Relaxed structures: Bi2Te3

A second layer was laid on a sheet of Bi2Te3, in different stackings. The atoms and the in-plane lattice relaxed, and the threefold axis kept the layers from sliding.

A sheet of Bi2Te3, relaxed in PBE+D3(BJ) (GPAW):
5
Lattice="4.3412 0 0 -2.1706 3.7595 0 0 0 20.5062" pbc="T T F"
Te 2.171 1.253 6.465
Bi 0 2.506 8.208
Te 0 0 10.253
Bi 2.171 1.253 12.298
Te 0 2.506 14.041

A sheet of Bi2Te3, two layers, parallel, Te over Bi, relaxed in PBE+D3(BJ) (GPAW):
10
Lattice="4.3419 0 0 -2.171 3.7602 0 0 0 31.1687" pbc="T T F"
Te 0 2.507 6.544
Bi 0 0 8.286
Te 2.171 1.253 10.331
Bi 0 2.507 12.363
Te 0 0 14.116
Te 0 2.507 17.053
Bi 0 0 18.805
Te 2.171 1.253 20.838
Bi 0 2.507 22.883
Te 0 0 24.624

A sheet of Bi2Te3, two layers, parallel, Te over a deeper Te, relaxed in PBE+D3(BJ) (GPAW):
10
Lattice="4.3576 0 0 -2.1788 3.7738 0 0 0 31.1687" pbc="T T F"
Te 0 2.516 6.744
Bi 0 0 8.476
Te 2.179 1.258 10.518
Bi 0 2.516 12.545
Te 0 0 14.294
Te 2.179 1.258 16.875
Bi 0 2.516 18.624
Te 0 0 20.651
Bi 2.179 1.258 22.693
Te 0 2.516 24.425

A sheet of Bi2Te3, two layers, turned 180°, Te over Te, relaxed in PBE+D3(BJ) (GPAW):
10
Lattice="4.3381 0 0 -2.169 3.7569 0 0 0 31.8687" pbc="T T F"
Te 0 2.505 6.486
Bi 0 0 8.229
Te 2.169 1.252 10.273
Bi 0 2.505 12.309
Te 0 0 14.061
Te 0 0 17.808
Bi 0 2.505 19.56
Te 2.169 1.252 21.596
Bi 0 0 23.639
Te 0 2.505 25.383

A sheet of Bi2Te3, two layers, turned 180°, Te over a deeper Te, relaxed in PBE+D3(BJ) (GPAW):
10
Lattice="4.3444 0 0 -2.1722 3.7623 0 0 0 31.1687" pbc="T T F"
Te 0 2.508 6.622
Bi 0 0 8.363
Te 2.172 1.254 10.409
Bi 0 2.508 12.449
Te 0 0 14.199
Te 2.172 1.254 16.968
Bi 0 0 18.723
Te 0 2.508 20.758
Bi 2.172 1.254 22.806
Te 0 0 24.546
